Relaxed structures: RuZr

In RuZr, every Zr atom was replaced by Sc or Ti. Each began in the structure of RuZr, and the atoms and the lattice relaxed within its symmetry.

RuTi (Pm-3m), held on the lattice of RuZr, relaxed in PBEsol (VASP):
{"group": "Pm-3m", "cell": {"a": 3.232}, "sites": [["Ru", "1a", 0, 0, 0], ["Ti", "1b", 0.5, 0.5, 0.5]]}
